Relaxed structures from a DFT study of As on Se's site in MoSe2 (P63/mmc)

They can include metastable forms and reference structures, such as a clean host or a free molecule. Learned potentials proposed many of the starting structures, and made any amorphous part.

A periodic cell (AsMo18Se35, charge -1), relaxed in r2SCAN+rVV10:
54
Lattice="9.916 0 0 4.958 8.5875 0 0 0 13.0926" pbc="T T T"
Se 1.654 0.954 1.617
Se 4.961 0.953 1.616
Se 8.268 0.954 1.618
Se 3.307 3.815 1.616
Se 6.615 3.814 1.616
Se 9.919 3.814 1.617
Se 4.96 6.679 1.616
Se 8.266 6.677 1.616
Se 11.572 6.678 1.616
Mo 3.303 1.901 3.276
Mo 6.609 1.901 3.276
Mo 9.914 1.902 3.28
Mo 4.956 4.765 3.273
Mo 8.262 4.764 3.275
Mo 11.566 4.764 3.276
Mo 6.609 7.628 3.275
Mo 9.914 7.627 3.275
Mo 13.219 7.628 3.275
Se 1.655 0.952 4.939
Se 4.961 0.951 4.935
Se 8.267 0.952 4.94
Se 3.31 3.815 4.934
Se 6.613 3.815 4.933
Se 9.919 3.813 4.939
Se 4.961 6.677 4.933
Se 8.267 6.677 4.933
Se 11.571 6.678 4.934
As 9.916 1.904 8.105
Se 3.29 1.903 8.157
Se 6.623 1.905 8.155
Se 4.956 4.766 8.152
Se 8.268 4.756 8.163
Se 11.56 4.756 8.158
Se 6.603 7.639 8.163
Se 9.914 7.629 8.164
Se 13.228 7.641 8.156
Mo 1.65 0.959 9.821
Mo 4.964 0.958 9.815
Mo 8.279 0.961 9.819
Mo 3.315 3.82 9.809
Mo 6.607 3.819 9.81
Mo 9.921 3.809 9.821
Mo 4.961 6.671 9.811
Mo 8.265 6.679 9.818
Mo 11.577 6.68 9.815
Se 3.308 1.909 11.468
Se 6.609 1.91 11.469
Se 9.916 1.905 11.472
Se 4.955 4.764 11.471
Se 8.254 4.762 11.469
Se 11.575 4.766 11.468
Se 6.602 7.623 11.469
Se 9.917 7.629 11.467
Se 13.226 7.626 11.47

A periodic cell (AsMo18Se35, charge +1), relaxed in r2SCAN+rVV10:
54
Lattice="9.916 0 0 4.958 8.5875 0 0 0 13.0926" pbc="T T T"
Se 1.657 0.951 1.672
Se 4.96 0.953 1.677
Se 8.263 0.951 1.673
Se 3.306 3.814 1.678
Se 6.612 3.813 1.677
Se 9.918 3.817 1.671
Se 4.959 6.676 1.677
Se 8.265 6.677 1.677
Se 11.57 6.677 1.677
Mo 3.301 1.902 3.34
Mo 6.61 1.902 3.34
Mo 9.914 1.905 3.329
Mo 4.955 4.765 3.34
Mo 8.262 4.764 3.338
Mo 11.563 4.765 3.34
Mo 6.607 7.631 3.338
Mo 9.913 7.629 3.338
Mo 13.218 7.631 3.34
Se 1.644 0.961 4.986
Se 4.96 0.957 4.984
Se 8.277 0.963 4.987
Se 3.305 3.817 4.983
Se 6.614 3.817 4.984
Se 9.917 3.807 4.986
Se 4.96 6.683 4.983
Se 8.264 6.681 4.983
Se 11.571 6.681 4.984
Se 3.3 1.904 8.084
Se 6.611 1.904 8.082
As 9.916 1.906 8.089
Se 4.957 4.767 8.077
Se 8.26 4.765 8.089
Se 11.566 4.763 8.086
Se 6.607 7.629 8.087
Se 9.914 7.629 8.092
Se 13.221 7.631 8.082
Mo 1.658 0.954 9.722
Mo 4.964 0.965 9.728
Mo 8.276 0.96 9.717
Mo 3.316 3.821 9.721
Mo 6.606 3.819 9.722
Mo 9.92 3.823 9.724
Mo 4.96 6.673 9.721
Mo 8.267 6.682 9.731
Mo 11.581 6.68 9.728
Se 3.308 1.913 11.385
Se 6.612 1.914 11.385
Se 9.918 1.909 11.381
Se 4.956 4.768 11.386
Se 8.253 4.768 11.387
Se 11.577 4.769 11.385
Se 6.604 7.625 11.386
Se 9.917 7.633 11.386
Se 13.23 7.629 11.385

A periodic cell (AsMo18Se35, atomic moments summing to 0.9 μB), relaxed in r2SCAN+rVV10:
54
Lattice="9.916 0 0 4.958 8.5875 0 0 0 13.0926" pbc="T T T"
Se 1.659 0.949 1.64
Se 4.964 0.95 1.642
Se 8.268 0.949 1.641
Se 3.31 3.811 1.643
Se 6.616 3.81 1.642
Se 9.922 3.812 1.639
Se 4.963 6.674 1.642
Se 8.268 6.674 1.641
Se 11.575 6.674 1.642
Mo 3.304 1.898 3.302
Mo 6.612 1.898 3.303
Mo 9.916 1.9 3.298
Mo 4.958 4.761 3.301
Mo 8.265 4.76 3.301
Mo 11.567 4.761 3.302
Mo 6.61 7.625 3.301
Mo 9.916 7.625 3.3
Mo 13.221 7.626 3.302
Se 1.652 0.954 4.959
Se 4.964 0.951 4.956
Se 8.275 0.955 4.96
Se 3.31 3.813 4.955
Se 6.617 3.813 4.955
Se 9.921 3.807 4.958
Se 4.963 6.676 4.955
Se 8.269 6.676 4.954
Se 11.573 6.676 4.956
Se 3.287 1.895 8.141
Se 6.607 1.896 8.138
As 9.907 1.896 8.119
Se 4.947 4.757 8.135
Se 8.253 4.752 8.147
Se 11.554 4.75 8.143
Se 6.596 7.623 8.146
Se 9.905 7.62 8.149
Se 13.215 7.625 8.139
Mo 1.647 0.947 9.794
Mo 4.956 0.953 9.794
Mo 8.27 0.953 9.787
Mo 3.307 3.811 9.787
Mo 6.598 3.811 9.788
Mo 9.911 3.809 9.795
Mo 4.951 6.663 9.788
Mo 8.258 6.671 9.797
Mo 11.57 6.672 9.794
Se 3.299 1.901 11.447
Se 6.603 1.903 11.446
Se 9.909 1.897 11.446
Se 4.946 4.756 11.448
Se 8.244 4.756 11.449
Se 11.567 4.758 11.447
Se 6.593 7.614 11.448
Se 9.908 7.622 11.447
Se 13.219 7.62 11.447

A periodic cell (AsMo38Se75, charge +1), relaxed in r2SCAN+rVV10:
114
Lattice="-11.5687 -8.5875 0 -13.2214 5.725 0 -6.6107 0 -13.0926" pbc="T T T"
Se -16.526 -7.631 -11.445
Se -24.789 -4.768 -11.449
Se -21.482 -4.769 -11.444
Se -18.18 -4.768 -11.445
Se -14.876 -4.769 -11.445
Se -26.444 -1.906 -11.447
Se -23.137 -1.907 -11.448
Se -19.832 -1.908 -11.445
Se -16.528 -1.908 -11.447
Se -13.221 -1.906 -11.449
Se -9.914 -1.904 -11.447
Se -24.79 0.956 -11.449
Se -21.484 0.957 -11.447
Se -18.18 0.957 -11.447
Se -14.874 0.957 -11.45
Se -11.566 0.958 -11.447
Se -8.263 0.957 -11.445
Se -19.832 3.822 -11.444
Se -16.528 3.821 -11.446
Mo -18.18 -6.677 -9.783
Mo -14.876 -6.678 -9.781
Mo -26.443 -3.815 -9.785
Mo -23.138 -3.815 -9.784
Mo -19.831 -3.816 -9.78
Mo -16.529 -3.815 -9.781
Mo -13.222 -3.814 -9.787
Mo -24.79 -0.952 -9.787
Mo -21.485 -0.952 -9.785
Mo -18.18 -0.952 -9.784
Mo -14.875 -0.952 -9.788
Mo -11.57 -0.951 -9.787
Mo -8.264 -0.949 -9.781
Mo -23.139 1.912 -9.787
Mo -19.833 1.911 -9.784
Mo -16.527 1.911 -9.786
Mo -13.221 1.91 -9.788
Mo -9.915 1.91 -9.78
Mo -18.18 4.775 -9.78
Se -16.533 -7.628 -8.125
Se -21.487 -4.77 -8.129
Se -18.18 -4.776 -8.125
Se -14.874 -4.769 -8.13
Se -11.571 -4.77 -8.133
Se -26.443 -1.908 -8.131
Se -23.139 -1.907 -8.132
Se -19.834 -1.906 -8.13
Se -16.528 -1.906 -8.132
Se -13.224 -1.906 -8.133
Se -9.92 -1.907 -8.132
Se -21.488 0.956 -8.133
Se -18.18 0.957 -8.132
Se -14.875 0.955 -8.133
Se -11.572 0.955 -8.132
Se -8.259 0.959 -8.125
Se -19.834 3.818 -8.13
Se -16.528 3.817 -8.131
Se -13.223 3.816 -8.132
As -18.179 -6.68 -4.982
Se -14.874 -6.675 -4.974
Se -11.569 -6.674 -4.972
Se -23.149 -3.81 -4.975
Se -19.832 -3.82 -4.975
Se -16.522 -3.819 -4.974
Se -13.208 -3.808 -4.974
Se -9.912 -3.816 -4.972
Se -21.487 -0.956 -4.972
Se -18.176 -0.963 -4.971
Se -14.867 -0.954 -4.97
Se -8.259 -0.953 -4.974
Se -4.96 -0.955 -4.974
Se -11.562 -0.949 -4.969
Se -19.831 1.895 -4.975
Se -16.526 1.904 -4.97
Se -13.223 1.912 -4.97
Se -9.914 1.912 -4.973
Se -14.88 4.776 -4.97
Mo -13.222 -7.628 -3.32
Mo -21.497 -4.764 -3.329
Mo -18.18 -4.775 -3.327
Mo -14.862 -4.764 -3.328
Mo -11.566 -4.769 -3.318
Mo -8.264 -4.773 -3.319
Mo -23.141 -1.907 -3.319
Mo -19.836 -1.912 -3.321
Mo -16.521 -1.911 -3.319
Mo -13.215 -1.905 -3.317
Mo -9.912 -1.912 -3.319
Mo -6.61 -1.922 -3.329
Mo -18.179 0.945 -3.32
Mo -14.873 0.953 -3.317
Mo -11.571 0.959 -3.319
Mo -8.263 0.954 -3.324
Mo -4.961 0.955 -3.327
Mo -16.531 3.812 -3.32
Mo -13.229 3.821 -3.319
Se -14.874 -6.67 -1.664
Se -11.571 -6.677 -1.659
Se -23.143 -3.816 -1.66
Se -19.842 -3.821 -1.665
Se -16.518 -3.821 -1.664
Se -13.218 -3.814 -1.659
Se -9.913 -3.817 -1.657
Se -6.611 -3.822 -1.66
Se -21.487 -0.957 -1.661
Se -18.179 -0.962 -1.66
Se -14.871 -0.955 -1.658
Se -11.563 -0.95 -1.659
Se -8.256 -0.962 -1.663
Se -4.966 -0.962 -1.664
Se -16.529 1.905 -1.659
Se -13.224 1.912 -1.658
Se -9.92 1.918 -1.663
Se -6.612 1.907 -1.667
Se -14.882 4.774 -1.66

A periodic cell (AsMo38Se75, atomic moments summing to 0.9 μB), relaxed in r2SCAN+rVV10:
114
Lattice="-11.5687 -8.5875 0 -13.2214 5.725 0 -6.6107 0 -13.0926" pbc="T T T"
Se -16.524 -7.631 -11.463
Se -24.787 -4.769 -11.466
Se -21.481 -4.77 -11.463
Se -18.177 -4.769 -11.463
Se -14.873 -4.769 -11.463
Se -26.441 -1.906 -11.464
Se -23.135 -1.907 -11.465
Se -19.83 -1.908 -11.464
Se -16.525 -1.907 -11.465
Se -13.219 -1.906 -11.466
Se -9.913 -1.905 -11.464
Se -24.788 0.957 -11.465
Se -21.482 0.956 -11.465
Se -18.177 0.956 -11.465
Se -14.872 0.956 -11.466
Se -11.565 0.957 -11.465
Se -8.26 0.957 -11.463
Se -19.83 3.82 -11.463
Se -16.525 3.819 -11.465
Mo -18.177 -6.677 -9.8
Mo -14.872 -6.677 -9.801
Mo -26.44 -3.815 -9.804
Mo -23.135 -3.815 -9.803
Mo -19.829 -3.815 -9.8
Mo -16.525 -3.815 -9.801
Mo -13.219 -3.814 -9.804
Mo -24.787 -0.952 -9.804
Mo -21.482 -0.952 -9.804
Mo -18.178 -0.951 -9.803
Mo -14.872 -0.952 -9.805
Mo -11.567 -0.951 -9.804
Mo -8.261 -0.95 -9.8
Mo -23.135 1.912 -9.804
Mo -19.83 1.911 -9.803
Mo -16.524 1.911 -9.804
Mo -13.219 1.911 -9.805
Mo -9.912 1.91 -9.8
Mo -18.177 4.774 -9.801
Se -16.528 -7.63 -8.141
Se -21.484 -4.769 -8.144
Se -18.178 -4.773 -8.14
Se -14.872 -4.769 -8.145
Se -11.568 -4.769 -8.146
Se -26.441 -1.907 -8.145
Se -23.136 -1.907 -8.146
Se -19.831 -1.906 -8.145
Se -16.526 -1.906 -8.145
Se -13.221 -1.907 -8.146
Se -9.916 -1.906 -8.145
Se -21.484 0.956 -8.146
Se -18.178 0.956 -8.146
Se -14.873 0.956 -8.147
Se -11.568 0.955 -8.145
Se -8.258 0.958 -8.14
Se -19.83 3.818 -8.145
Se -16.525 3.818 -8.146
Se -13.22 3.817 -8.146
As -18.189 -6.684 -4.97
Se -14.892 -6.679 -4.952
Se -11.58 -6.678 -4.953
Se -23.155 -3.816 -4.953
Se -19.839 -3.83 -4.952
Se -16.536 -3.83 -4.951
Se -13.221 -3.814 -4.954
Se -9.918 -3.819 -4.953
Se -21.494 -0.963 -4.952
Se -18.186 -0.969 -4.95
Se -14.877 -0.96 -4.952
Se -8.263 -0.953 -4.952
Se -4.972 -0.954 -4.952
Se -19.838 1.894 -4.954
Se -16.536 1.901 -4.951
Se -13.23 1.909 -4.951
Se -9.917 1.908 -4.951
Se -14.891 4.772 -4.95
Se -11.568 -0.952 -4.95
Mo -13.232 -7.632 -3.295
Mo -21.506 -4.769 -3.3
Mo -18.189 -4.782 -3.295
Mo -14.871 -4.769 -3.301
Mo -11.573 -4.772 -3.296
Mo -8.271 -4.78 -3.296
Mo -23.151 -1.911 -3.296
Mo -19.845 -1.918 -3.295
Mo -16.529 -1.916 -3.294
Mo -13.222 -1.909 -3.295
Mo -9.92 -1.915 -3.294
Mo -6.619 -1.927 -3.301
Mo -18.187 0.939 -3.296
Mo -14.882 0.949 -3.296
Mo -11.579 0.955 -3.294
Mo -8.269 0.951 -3.295
Mo -4.973 0.951 -3.296
Mo -16.54 3.808 -3.295
Mo -13.239 3.817 -3.296
Se -14.884 -6.674 -1.638
Se -11.58 -6.679 -1.637
Se -23.153 -3.818 -1.636
Se -19.849 -3.826 -1.637
Se -16.527 -3.824 -1.638
Se -13.224 -3.817 -1.637
Se -9.92 -3.821 -1.636
Se -6.618 -3.828 -1.637
Se -21.495 -0.962 -1.637
Se -18.187 -0.967 -1.638
Se -14.877 -0.959 -1.637
Se -11.569 -0.953 -1.637
Se -8.264 -0.964 -1.637
Se -4.974 -0.965 -1.637
Se -16.537 1.9 -1.637
Se -13.232 1.909 -1.637
Se -9.926 1.913 -1.637
Se -6.62 1.903 -1.637
Se -14.891 4.771 -1.637

A periodic cell (AsMo38Se75, charge -1), relaxed in r2SCAN+rVV10:
114
Lattice="-11.5687 -8.5875 0 -13.2214 5.725 0 -6.6107 0 -13.0926" pbc="T T T"
Se -16.529 -7.634 -11.475
Se -24.791 -4.772 -11.477
Se -21.485 -4.773 -11.476
Se -18.18 -4.774 -11.475
Se -14.875 -4.772 -11.475
Se -26.444 -1.909 -11.476
Se -23.138 -1.91 -11.476
Se -19.833 -1.91 -11.476
Se -16.528 -1.91 -11.476
Se -13.223 -1.909 -11.476
Se -9.917 -1.909 -11.475
Se -24.791 0.953 -11.476
Se -21.486 0.953 -11.476
Se -18.18 0.953 -11.476
Se -14.875 0.953 -11.476
Se -11.569 0.953 -11.476
Se -8.263 0.953 -11.475
Se -19.833 3.816 -11.476
Se -16.528 3.816 -11.476
Mo -18.18 -6.68 -9.81
Mo -14.875 -6.68 -9.815
Mo -26.443 -3.817 -9.815
Mo -23.138 -3.817 -9.816
Mo -19.832 -3.818 -9.815
Mo -16.528 -3.818 -9.815
Mo -13.222 -3.817 -9.815
Mo -24.791 -0.955 -9.815
Mo -21.485 -0.955 -9.815
Mo -18.18 -0.955 -9.815
Mo -14.875 -0.955 -9.815
Mo -11.569 -0.955 -9.815
Mo -8.264 -0.954 -9.814
Mo -23.138 1.908 -9.815
Mo -19.832 1.908 -9.816
Mo -16.527 1.908 -9.815
Mo -13.222 1.908 -9.815
Mo -9.915 1.907 -9.814
Mo -18.18 4.771 -9.815
Se -16.528 -7.634 -8.15
Se -21.485 -4.772 -8.154
Se -14.875 -4.772 -8.154
Se -11.57 -4.772 -8.154
Se -26.444 -1.91 -8.154
Se -23.138 -1.91 -8.155
Se -19.832 -1.91 -8.154
Se -16.528 -1.91 -8.154
Se -13.222 -1.91 -8.154
Se -9.917 -1.909 -8.154
Se -21.485 0.953 -8.155
Se -18.18 0.953 -8.155
Se -14.875 0.953 -8.155
Se -11.569 0.953 -8.154
Se -19.833 3.816 -8.154
Se -16.527 3.816 -8.154
Se -13.222 3.816 -8.155
Se -18.18 -4.773 -8.15
Se -8.263 0.953 -8.15
As -18.181 -6.679 -4.972
Se -14.893 -6.676 -4.934
Se -11.575 -6.675 -4.939
Se -23.144 -3.814 -4.938
Se -19.827 -3.833 -4.935
Se -16.534 -3.832 -4.934
Se -13.218 -3.813 -4.939
Se -9.91 -3.813 -4.939
Se -21.485 -0.962 -4.939
Se -18.18 -0.966 -4.935
Se -14.873 -0.958 -4.938
Se -11.56 -0.947 -4.936
Se -8.253 -0.94 -4.934
Se -4.969 -0.941 -4.934
Se -19.832 1.903 -4.938
Se -16.531 1.909 -4.938
Se -13.22 1.912 -4.938
Se -9.9 1.911 -4.933
Se -14.885 4.777 -4.935
Mo -13.225 -7.629 -3.276
Mo -21.495 -4.766 -3.278
Mo -18.18 -4.78 -3.267
Mo -14.866 -4.765 -3.279
Mo -11.565 -4.767 -3.28
Mo -8.263 -4.777 -3.28
Mo -23.144 -1.906 -3.28
Mo -19.835 -1.913 -3.276
Mo -16.523 -1.911 -3.276
Mo -13.215 -1.905 -3.279
Mo -9.912 -1.909 -3.276
Mo -6.611 -1.919 -3.278
Mo -18.181 0.946 -3.279
Mo -14.875 0.954 -3.28
Mo -11.57 0.959 -3.276
Mo -8.257 0.958 -3.267
Mo -4.967 0.958 -3.268
Mo -16.533 3.814 -3.276
Mo -13.229 3.821 -3.279
Se -14.874 -6.67 -1.616
Se -11.572 -6.674 -1.62
Se -23.146 -3.813 -1.619
Se -19.841 -3.82 -1.615
Se -16.519 -3.818 -1.616
Se -13.215 -3.812 -1.619
Se -9.911 -3.816 -1.619
Se -6.611 -3.824 -1.619
Se -21.488 -0.958 -1.62
Se -18.179 -0.962 -1.62
Se -14.87 -0.954 -1.621
Se -8.257 -0.959 -1.615
Se -4.965 -0.96 -1.615
Se -11.562 -0.949 -1.62
Se -16.529 1.905 -1.62
Se -13.224 1.913 -1.62
Se -9.919 1.917 -1.616
Se -6.611 1.909 -1.61
Se -14.882 4.775 -1.62

A periodic cell (AsMo18Se35, charge +1), relaxed in HSE06:
54
Lattice="9.916 0 0 4.958 8.5875 0 0 0 13.0926" pbc="T T T"
Se 1.655 0.95 1.694
Se 8.262 0.95 1.694
Se 4.959 0.952 1.698
Se 3.305 3.813 1.699
Se 6.611 3.812 1.698
Se 9.916 3.816 1.693
Se 4.958 6.675 1.699
Se 8.264 6.676 1.698
Se 11.569 6.676 1.699
Mo 3.301 1.902 3.34
Mo 6.61 1.902 3.34
Mo 9.914 1.905 3.329
Mo 4.955 4.765 3.34
Mo 8.262 4.764 3.338
Mo 11.563 4.765 3.34
Mo 6.607 7.631 3.338
Mo 9.913 7.629 3.338
Mo 13.218 7.631 3.34
Se 1.643 0.96 4.964
Se 4.959 0.956 4.963
Se 8.276 0.962 4.966
Se 3.304 3.816 4.962
Se 6.613 3.816 4.962
Se 9.916 3.806 4.964
Se 4.958 6.682 4.962
Se 8.263 6.68 4.961
Se 11.569 6.68 4.963
Se 3.301 1.905 8.105
Se 6.612 1.905 8.104
As 9.918 1.907 8.111
Se 4.958 4.768 8.099
Se 8.262 4.766 8.11
Se 11.567 4.764 8.107
Se 6.609 7.63 8.109
Se 9.915 7.63 8.113
Se 13.223 7.631 8.104
Mo 1.658 0.954 9.722
Mo 4.964 0.965 9.728
Mo 8.276 0.96 9.717
Mo 3.316 3.821 9.721
Mo 6.606 3.819 9.722
Mo 9.919 3.823 9.724
Mo 4.96 6.673 9.721
Mo 8.267 6.681 9.731
Mo 11.581 6.68 9.728
Se 3.309 1.913 11.364
Se 6.613 1.915 11.363
Se 9.92 1.91 11.359
Se 4.957 4.769 11.365
Se 8.255 4.769 11.365
Se 11.578 4.77 11.364
Se 6.605 7.626 11.365
Se 9.918 7.634 11.364
Se 13.231 7.63 11.364

A periodic cell (AsMo18Se35, net moment 1 μB), relaxed in HSE06:
54
Lattice="9.916 0 0 4.958 8.5875 0 0 0 13.0926" pbc="T T T"
Se 1.658 0.948 1.662
Se 4.963 0.949 1.663
Se 8.267 0.948 1.662
Se 3.309 3.81 1.664
Se 6.615 3.809 1.663
Se 9.921 3.811 1.661
Se 4.962 6.673 1.664
Se 8.267 6.673 1.663
Se 11.574 6.673 1.663
Mo 3.305 1.898 3.302
Mo 6.612 1.898 3.303
Mo 9.916 1.9 3.298
Mo 4.958 4.761 3.301
Mo 8.265 4.76 3.301
Mo 11.567 4.761 3.302
Mo 6.61 7.626 3.301
Mo 9.916 7.625 3.3
Mo 13.221 7.626 3.302
Se 4.962 0.95 4.934
Se 1.651 0.953 4.937
Se 8.274 0.954 4.939
Se 3.309 3.812 4.934
Se 6.616 3.812 4.933
Se 9.919 3.806 4.937
Se 4.962 6.675 4.933
Se 8.267 6.675 4.933
Se 11.572 6.675 4.934
As 9.908 1.897 8.141
Se 3.288 1.896 8.162
Se 6.608 1.897 8.159
Se 4.948 4.758 8.156
Se 8.255 4.753 8.168
Se 11.556 4.751 8.164
Se 6.597 7.624 8.167
Se 9.906 7.621 8.17
Se 13.216 7.625 8.16
Mo 1.647 0.946 9.794
Mo 4.956 0.952 9.794
Mo 8.27 0.953 9.787
Mo 3.307 3.811 9.787
Mo 6.598 3.81 9.788
Mo 9.911 3.809 9.795
Mo 4.951 6.663 9.788
Mo 8.258 6.671 9.797
Mo 11.57 6.671 9.794
Se 3.3 1.902 11.425
Se 6.604 1.904 11.425
Se 9.91 1.898 11.425
Se 4.947 4.757 11.427
Se 8.245 4.757 11.427
Se 11.568 4.759 11.425
Se 6.595 7.615 11.427
Se 9.909 7.623 11.426
Se 13.221 7.621 11.425

A periodic cell (AsMo18Se35, charge -1), relaxed in HSE06:
54
Lattice="9.916 0 0 4.958 8.5875 0 0 0 13.0926" pbc="T T T"
Se 1.653 0.953 1.639
Se 4.96 0.952 1.638
Se 8.266 0.953 1.639
Se 3.305 3.814 1.638
Se 6.614 3.813 1.637
Se 9.918 3.813 1.639
Se 4.959 6.678 1.637
Se 8.265 6.676 1.637
Se 11.571 6.676 1.638
Mo 3.303 1.901 3.276
Mo 6.609 1.902 3.276
Mo 9.914 1.902 3.28
Mo 4.957 4.765 3.273
Mo 8.263 4.764 3.275
Mo 11.566 4.764 3.276
Mo 6.609 7.628 3.275
Mo 9.915 7.627 3.275
Mo 13.219 7.628 3.275
Se 4.96 0.95 4.913
Se 1.654 0.951 4.918
Se 8.266 0.951 4.919
Se 3.308 3.814 4.912
Se 6.612 3.814 4.912
Se 9.918 3.812 4.918
Se 4.96 6.676 4.912
Se 8.266 6.676 4.912
Se 11.57 6.677 4.913
As 9.917 1.905 8.127
Se 3.292 1.904 8.178
Se 6.625 1.906 8.176
Se 4.957 4.767 8.173
Se 8.269 4.757 8.185
Se 11.561 4.756 8.179
Se 6.604 7.64 8.184
Se 9.915 7.63 8.185
Se 13.229 7.642 8.178
Mo 1.65 0.959 9.821
Mo 4.964 0.958 9.815
Mo 8.278 0.961 9.819
Mo 3.315 3.82 9.809
Mo 6.607 3.819 9.81
Mo 9.92 3.809 9.821
Mo 4.961 6.671 9.811
Mo 8.265 6.679 9.818
Mo 11.577 6.68 9.815
Se 3.31 1.91 11.446
Se 6.611 1.911 11.448
Se 4.956 4.765 11.449
Se 8.255 4.763 11.447
Se 11.576 4.768 11.446
Se 6.603 7.624 11.448
Se 9.918 7.631 11.445
Se 13.227 7.627 11.448
Se 9.918 1.906 11.451

A periodic cell (AsMo18Se35, charge +1), relaxed in DD-RSH-CAM:
54
Lattice="9.916 0 0 4.958 8.5875 0 0 0 13.0926" pbc="T T T"
Se 1.656 0.95 1.693
Se 4.959 0.952 1.697
Se 8.262 0.95 1.694
Se 3.305 3.813 1.698
Se 6.611 3.812 1.698
Se 9.917 3.817 1.692
Se 4.958 6.675 1.698
Se 8.264 6.676 1.697
Se 11.569 6.676 1.698
Mo 3.301 1.902 3.34
Mo 6.61 1.902 3.34
Mo 9.914 1.905 3.329
Mo 4.955 4.765 3.34
Mo 8.262 4.764 3.338
Mo 11.563 4.765 3.34
Mo 6.607 7.631 3.338
Mo 9.913 7.629 3.338
Mo 13.218 7.631 3.34
Se 1.643 0.961 4.965
Se 4.959 0.956 4.963
Se 8.276 0.962 4.967
Se 3.304 3.816 4.963
Se 6.613 3.816 4.963
Se 9.916 3.806 4.965
Se 4.958 6.682 4.962
Se 8.263 6.68 4.962
Se 11.57 6.68 4.963
Se 3.301 1.905 8.105
Se 6.612 1.905 8.103
As 9.917 1.907 8.11
Se 4.958 4.767 8.098
Se 8.262 4.766 8.11
Se 11.567 4.764 8.106
Se 6.608 7.63 8.108
Se 9.915 7.63 8.113
Se 13.223 7.631 8.103
Mo 1.658 0.954 9.722
Mo 4.964 0.965 9.728
Mo 8.276 0.96 9.717
Mo 3.316 3.821 9.721
Mo 6.606 3.819 9.722
Mo 9.919 3.823 9.724
Mo 4.96 6.673 9.721
Mo 8.267 6.682 9.731
Mo 11.581 6.68 9.728
Se 3.309 1.913 11.365
Se 6.613 1.915 11.364
Se 9.919 1.91 11.36
Se 4.957 4.769 11.365
Se 8.254 4.769 11.366
Se 11.578 4.77 11.365
Se 6.605 7.626 11.366
Se 9.918 7.634 11.365
Se 13.231 7.63 11.364

A periodic cell (AsMo18Se35, net moment 1 μB), relaxed in DD-RSH-CAM:
54
Lattice="9.916 0 0 4.958 8.5875 0 0 0 13.0926" pbc="T T T"
Se 1.658 0.948 1.661
Se 4.963 0.949 1.663
Se 8.267 0.948 1.661
Se 3.309 3.81 1.663
Se 6.615 3.809 1.663
Se 9.921 3.812 1.66
Se 4.962 6.673 1.663
Se 8.267 6.673 1.662
Se 11.574 6.673 1.663
Mo 3.304 1.898 3.302
Mo 6.612 1.898 3.303
Mo 9.916 1.9 3.298
Mo 4.958 4.761 3.301
Mo 8.265 4.76 3.301
Mo 11.567 4.761 3.302
Mo 6.61 7.625 3.301
Mo 9.916 7.625 3.3
Mo 13.221 7.626 3.302
Se 4.962 0.95 4.935
Se 1.651 0.953 4.938
Se 8.274 0.954 4.939
Se 3.309 3.812 4.934
Se 6.616 3.812 4.934
Se 9.919 3.807 4.938
Se 4.962 6.675 4.934
Se 8.268 6.675 4.934
Se 11.572 6.675 4.935
As 9.908 1.897 8.14
Se 3.288 1.895 8.161
Se 6.608 1.897 8.159
Se 4.948 4.758 8.155
Se 8.255 4.753 8.168
Se 11.556 4.751 8.163
Se 6.597 7.623 8.166
Se 9.906 7.621 8.169
Se 13.216 7.625 8.159
Mo 1.647 0.947 9.794
Mo 4.956 0.953 9.794
Mo 8.27 0.953 9.787
Mo 3.307 3.811 9.787
Mo 6.598 3.811 9.788
Mo 9.911 3.809 9.795
Mo 4.951 6.663 9.788
Mo 8.258 6.671 9.797
Mo 11.57 6.672 9.794
Se 3.3 1.902 11.426
Se 6.604 1.904 11.426
Se 9.91 1.898 11.426
Se 4.947 4.757 11.428
Se 8.245 4.756 11.428
Se 11.568 4.759 11.426
Se 6.595 7.615 11.428
Se 9.909 7.622 11.427
Se 13.22 7.62 11.426

A periodic cell (AsMo18Se35, charge -1), relaxed in DD-RSH-CAM:
54
Lattice="9.916 0 0 4.958 8.5875 0 0 0 13.0926" pbc="T T T"
Se 1.653 0.953 1.638
Se 4.96 0.953 1.637
Se 8.267 0.954 1.638
Se 3.306 3.814 1.637
Se 6.614 3.814 1.637
Se 9.918 3.813 1.638
Se 4.959 6.678 1.637
Se 8.265 6.676 1.637
Se 11.571 6.677 1.637
Mo 3.303 1.901 3.276
Mo 6.609 1.901 3.276
Mo 9.914 1.902 3.28
Mo 4.957 4.765 3.273
Mo 8.262 4.764 3.275
Mo 11.566 4.764 3.276
Mo 6.609 7.628 3.275
Mo 9.914 7.627 3.275
Mo 13.219 7.628 3.275
Se 1.654 0.951 4.918
Se 4.96 0.95 4.914
Se 8.266 0.952 4.919
Se 3.309 3.814 4.913
Se 6.612 3.814 4.912
Se 9.918 3.812 4.918
Se 4.96 6.676 4.912
Se 8.266 6.677 4.912
Se 11.57 6.677 4.914
As 9.917 1.905 8.126
Se 3.292 1.904 8.178
Se 6.625 1.905 8.176
Se 4.957 4.767 8.172
Se 8.269 4.757 8.184
Se 11.561 4.756 8.179
Se 6.604 7.64 8.184
Se 9.915 7.63 8.185
Se 13.229 7.642 8.177
Mo 1.65 0.959 9.821
Mo 4.964 0.958 9.815
Mo 8.279 0.961 9.819
Mo 3.315 3.82 9.809
Mo 6.607 3.819 9.81
Mo 9.921 3.809 9.821
Mo 4.961 6.671 9.811
Mo 8.265 6.679 9.818
Mo 11.577 6.68 9.815
Se 3.31 1.91 11.447
Se 6.61 1.911 11.449
Se 4.956 4.765 11.45
Se 8.255 4.763 11.448
Se 11.576 4.767 11.447
Se 6.603 7.624 11.449
Se 9.918 7.63 11.446
Se 13.227 7.627 11.449
Se 9.917 1.906 11.452
